Relaxed structures: Ba10CaLa

In Ba10CaLa, every Ca atom was replaced by Mg, Sr or Eu. Each began in the structure of Ba10CaLa, and the atoms and the lattice relaxed within its symmetry.

Ba10CaLa (I4/mmm), relaxed in PBEsol:
{"group": "I4/mmm", "cell": {"a": 6.626, "c": 29.324}, "sites": [["Ba", "4d", 0, 0.5, 0.25], ["Ba", "4e", 0, 0, 0.1622], ["Ba", "4e", 0, 0, 0.3397], ["Ba", "8g", 0, 0.5, 0.0736], ["Ca", "2a", 0, 0, 0], ["La", "2b", 0, 0, 0.5]]}

Ba10LaMg (I4/mmm), relaxed in r2SCAN:
{"group": "I4/mmm", "cell": {"a": 6.733, "c": 30.539}, "sites": [["Ba", "4d", 0, 0.5, 0.25], ["Ba", "4e", 0, 0, 0.1601], ["Ba", "4e", 0, 0, 0.3409], ["Ba", "8g", 0, 0.5, 0.0679], ["La", "2b", 0, 0, 0.5], ["Mg", "2a", 0, 0, 0]]}

Ba10LaMg (I4/mmm), relaxed in HSE06 (doubtful: it relaxed to a cell whose proportions differ from the given one's by over 8%):
{"group": "I4/mmm", "cell": {"a": 6.472, "c": 34.689}, "sites": [["Ba", "4d", 0, 0.5, 0.25], ["Ba", "4e", 0, 0, 0.1574], ["Ba", "4e", 0, 0, 0.346], ["Ba", "8g", 0, 0.5, 0.0636], ["La", "2b", 0, 0, 0.5], ["Mg", "2a", 0, 0, 0]]}

Ba10SrLa (I4/mmm), relaxed in r2SCAN:
{"group": "I4/mmm", "cell": {"a": 6.96, "c": 30.164}, "sites": [["Ba", "4d", 0, 0.5, 0.25], ["Ba", "4e", 0, 0, 0.1639], ["Ba", "4e", 0, 0, 0.3383], ["Ba", "8g", 0, 0.5, 0.076], ["La", "2b", 0, 0, 0.5], ["Sr", "2a", 0, 0, 0]]}

Ba10SrLa (I4/mmm), relaxed in HSE06:
{"group": "I4/mmm", "cell": {"a": 6.953, "c": 31.171}, "sites": [["Ba", "4d", 0, 0.5, 0.25], ["Ba", "4e", 0, 0, 0.1623], ["Ba", "4e", 0, 0, 0.3398], ["Ba", "8g", 0, 0.5, 0.0741], ["La", "2b", 0, 0, 0.5], ["Sr", "2a", 0, 0, 0]]}

Ba10LaEu (I4/mmm), spin-polarized, relaxed in r2SCAN:
{"group": "I4/mmm", "cell": {"a": 6.866, "c": 30.917}, "sites": [["Ba", "4d", 0, 0.5, 0.25], ["Ba", "4e", 0, 0, 0.1616], ["Ba", "4e", 0, 0, 0.3406], ["Ba", "8g", 0, 0.5, 0.0727], ["Eu", "2a", 0, 0, 0], ["La", "2b", 0, 0, 0.5]]}

Ba10LaEu (I4/mmm), spin-polarized, relaxed in HSE06:
{"group": "I4/mmm", "cell": {"a": 6.884, "c": 31.637}, "sites": [["Ba", "4d", 0, 0.5, 0.25], ["Ba", "4e", 0, 0, 0.1614], ["Ba", "4e", 0, 0, 0.3406], ["Ba", "8g", 0, 0.5, 0.0723], ["Eu", "2a", 0, 0, 0], ["La", "2b", 0, 0, 0.5]]}
